Relaxed structures: AlB3N2P2

In AlB3N2P2, every Al atom was replaced by Ga or In. Each began in the structure of AlB3N2P2, and the atoms and the lattice relaxed within its symmetry.

InB3N2P2 (Imm2), unstable to distortion according to a learned potential, relaxed in PBE+D3(BJ):
{"group": "Imm2", "cell": {"a": 3.062, "b": 13.503, "c": 5.529}, "sites": [["B", "2a", 0, 0, 0.9438], ["B", "4d", 0, 0.2503, 0.7119], ["In", "2b", 0, 0.5, 0.9442], ["N", "2a", 0, 0, 0.6897], ["N", "2b", 0, 0.5, 0.5671], ["P", "4d", 0, 0.2489, 0.3823]]}
